Relaxed structures: Cs2CaZn2S4

A uniaxial stress strained Cs2CaZn2S4 along [010]. Positive strain is tensile. Indices refer to the conventional cell of the ordered crystal (C2/m). The atoms and the rest of the lattice relaxed, so that the only stress is the imposed one.

Cs2CaZn2S4 (C2/m), relaxed in HSE06:
{"group": "C2/m", "cell": {"a": 15.601, "b": 4.062, "c": 8.095, "beta": 108.45}, "sites": [["Ca", "2a", 0, 0, 0], ["Cs", "4i", 0.1292, 0, 0.5411], ["S", "4i", 0.0279, 0.5, 0.7812], ["S", "4i", 0.2036, 0, 0.1478], ["Zn", "4i", 0.1715, 0.5, 0.9731]]}

Cs2CaZn2S4 (C2/m), relaxed in r2SCAN+D3(BJ)-ATM:
{"group": "C2/m", "cell": {"a": 15.364, "b": 4.019, "c": 8.048, "beta": 108.29}, "sites": [["Ca", "2a", 0, 0, 0], ["Cs", "4i", 0.1311, 0, 0.5401], ["S", "4i", 0.0269, 0.5, 0.7783], ["S", "4i", 0.2027, 0, 0.1477], ["Zn", "4i", 0.1707, 0.5, 0.9718]]}

Cs2CaZn2S4 (C2/m), -1% uniaxial strain along [010], relaxed in HSE06:
{"group": "C2/m", "cell": {"a": 15.634, "b": 4.021, "c": 8.114, "beta": 108.44}, "sites": [["Ca", "2a", 0, 0, 0], ["Cs", "4i", 0.129, 0, 0.54], ["S", "4i", 0.0284, 0.5, 0.781], ["S", "4i", 0.2037, 0, 0.1488], ["Zn", "4i", 0.1716, 0.5, 0.9728]]}

Cs2CaZn2S4 (C2/m), -1% uniaxial strain along [010], relaxed in PBEsol:
{"group": "C2/m", "cell": {"a": 15.318, "b": 3.954, "c": 7.982, "beta": 108.46}, "sites": [["Ca", "2a", 0, 0, 0], ["Cs", "4i", 0.1298, 0, 0.5419], ["S", "4i", 0.0266, 0.5, 0.7762], ["S", "4i", 0.2034, 0, 0.151], ["Zn", "4i", 0.1709, 0.5, 0.9722]]}

Cs2CaZn2S4 (C2/m), -1% uniaxial strain along [010], relaxed in r2SCAN:
{"group": "C2/m", "cell": {"a": 15.514, "b": 4.003, "c": 8.114, "beta": 108.4}, "sites": [["Ca", "2a", 0, 0, 0], ["Cs", "4i", 0.1303, 0, 0.5399], ["S", "4i", 0.028, 0.5, 0.7798], ["S", "4i", 0.2032, 0, 0.1474], ["Zn", "4i", 0.1711, 0.5, 0.9717]]}

Cs2CaZn2S4 (C2/m), -1% uniaxial strain along [010], relaxed in r2SCAN+D3(BJ)-ATM:
{"group": "C2/m", "cell": {"a": 15.395, "b": 3.979, "c": 8.07, "beta": 108.28}, "sites": [["Ca", "2a", 0, 0, 0], ["Cs", "4i", 0.1309, 0, 0.5391], ["S", "4i", 0.0274, 0.5, 0.7782], ["S", "4i", 0.2029, 0, 0.1485], ["Zn", "4i", 0.1709, 0.5, 0.9715]]}

Cs2CaZn2S4 (C2/m), +1% uniaxial strain along [010], relaxed in HSE06:
{"group": "C2/m", "cell": {"a": 15.566, "b": 4.102, "c": 8.076, "beta": 108.46}, "sites": [["Ca", "2a", 0, 0, 0], ["Cs", "4i", 0.1294, 0, 0.5422], ["S", "4i", 0.0274, 0.5, 0.7813], ["S", "4i", 0.2034, 0, 0.1468], ["Zn", "4i", 0.1713, 0.5, 0.9732]]}

Cs2CaZn2S4 (C2/m), +1% uniaxial strain along [010], relaxed in PBEsol:
{"group": "C2/m", "cell": {"a": 15.258, "b": 4.034, "c": 7.938, "beta": 108.47}, "sites": [["Ca", "2a", 0, 0, 0], ["Cs", "4i", 0.1302, 0, 0.5442], ["S", "4i", 0.0255, 0.5, 0.7765], ["S", "4i", 0.2031, 0, 0.1492], ["Zn", "4i", 0.1705, 0.5, 0.9728]]}

Cs2CaZn2S4 (C2/m), +1% uniaxial strain along [010], relaxed in r2SCAN:
{"group": "C2/m", "cell": {"a": 15.448, "b": 4.084, "c": 8.074, "beta": 108.41}, "sites": [["Ca", "2a", 0, 0, 0], ["Cs", "4i", 0.1307, 0, 0.5421], ["S", "4i", 0.0269, 0.5, 0.78], ["S", "4i", 0.2028, 0, 0.1455], ["Zn", "4i", 0.1708, 0.5, 0.972]]}

Cs2CaZn2S4 (C2/m), +1% uniaxial strain along [010], relaxed in r2SCAN+D3(BJ)-ATM:
{"group": "C2/m", "cell": {"a": 15.333, "b": 4.06, "c": 8.027, "beta": 108.3}, "sites": [["Ca", "2a", 0, 0, 0], ["Cs", "4i", 0.1312, 0, 0.5413], ["S", "4i", 0.0264, 0.5, 0.7784], ["S", "4i", 0.2026, 0, 0.1468], ["Zn", "4i", 0.1706, 0.5, 0.972]]}

Cs2CaZn2S4 (C2/m), +2% uniaxial strain along [010], relaxed in HSE06:
{"group": "C2/m", "cell": {"a": 15.53, "b": 4.143, "c": 8.058, "beta": 108.46}, "sites": [["Ca", "2a", 0, 0, 0], ["Cs", "4i", 0.1296, 0, 0.5433], ["S", "4i", 0.0269, 0.5, 0.7814], ["S", "4i", 0.2031, 0, 0.1458], ["Zn", "4i", 0.1711, 0.5, 0.9732]]}

Cs2CaZn2S4 (C2/m), +2% uniaxial strain along [010], relaxed in PBEsol:
{"group": "C2/m", "cell": {"a": 15.228, "b": 4.074, "c": 7.916, "beta": 108.47}, "sites": [["Ca", "2a", 0, 0, 0], ["Cs", "4i", 0.1303, 0, 0.5454], ["S", "4i", 0.025, 0.5, 0.7766], ["S", "4i", 0.203, 0, 0.1482], ["Zn", "4i", 0.1703, 0.5, 0.973]]}

Cs2CaZn2S4 (C2/m), +2% uniaxial strain along [010], relaxed in r2SCAN:
{"group": "C2/m", "cell": {"a": 15.418, "b": 4.124, "c": 8.053, "beta": 108.43}, "sites": [["Ca", "2a", 0, 0, 0], ["Cs", "4i", 0.1308, 0, 0.5432], ["S", "4i", 0.0264, 0.5, 0.7801], ["S", "4i", 0.2027, 0, 0.1446], ["Zn", "4i", 0.1706, 0.5, 0.972]]}

Cs2CaZn2S4 (C2/m), +2% uniaxial strain along [010], relaxed in r2SCAN+D3(BJ)-ATM:
{"group": "C2/m", "cell": {"a": 15.302, "b": 4.1, "c": 8.005, "beta": 108.31}, "sites": [["Ca", "2a", 0, 0, 0], ["Cs", "4i", 0.1314, 0, 0.5424], ["S", "4i", 0.0258, 0.5, 0.7785], ["S", "4i", 0.2025, 0, 0.1459], ["Zn", "4i", 0.1704, 0.5, 0.9722]]}

Cs2CaZn2S4 (C2/m), +2% uniaxial strain along [010], other dimensions held, relaxed in HSE06:
{"group": "C2/m", "cell": {"a": 15.603, "b": 4.143, "c": 8.095, "beta": 108.45}, "sites": [["Ca", "2a", 0, 0, 0], ["Cs", "4i", 0.1293, 0, 0.5436], ["S", "4i", 0.0275, 0.5, 0.7824], ["S", "4i", 0.2033, 0, 0.1453], ["Zn", "4i", 0.1713, 0.5, 0.9732]]}

Cs2CaZn2S4 (C2/m), +2% uniaxial strain along [010], other dimensions held, relaxed in PBEsol:
{"group": "C2/m", "cell": {"a": 15.289, "b": 4.074, "c": 7.961, "beta": 108.46}, "sites": [["Ca", "2a", 0, 0, 0], ["Cs", "4i", 0.13, 0, 0.5456], ["S", "4i", 0.0255, 0.5, 0.7777], ["S", "4i", 0.2031, 0, 0.1475], ["Zn", "4i", 0.1705, 0.5, 0.9729]]}

Cs2CaZn2S4 (C2/m), +2% uniaxial strain along [010], other dimensions held, relaxed in r2SCAN:
{"group": "C2/m", "cell": {"a": 15.48, "b": 4.124, "c": 8.094, "beta": 108.4}, "sites": [["Ca", "2a", 0, 0, 0], ["Cs", "4i", 0.1305, 0, 0.5434], ["S", "4i", 0.0269, 0.5, 0.7812], ["S", "4i", 0.2027, 0, 0.144], ["Zn", "4i", 0.1708, 0.5, 0.972]]}

Cs2CaZn2S4 (C2/m), +2% uniaxial strain along [010], other dimensions held, relaxed in r2SCAN+D3(BJ)-ATM:
{"group": "C2/m", "cell": {"a": 15.364, "b": 4.1, "c": 8.048, "beta": 108.29}, "sites": [["Ca", "2a", 0, 0, 0], ["Cs", "4i", 0.1311, 0, 0.5424], ["S", "4i", 0.0264, 0.5, 0.7795], ["S", "4i", 0.2025, 0, 0.1453], ["Zn", "4i", 0.1706, 0.5, 0.9721]]}
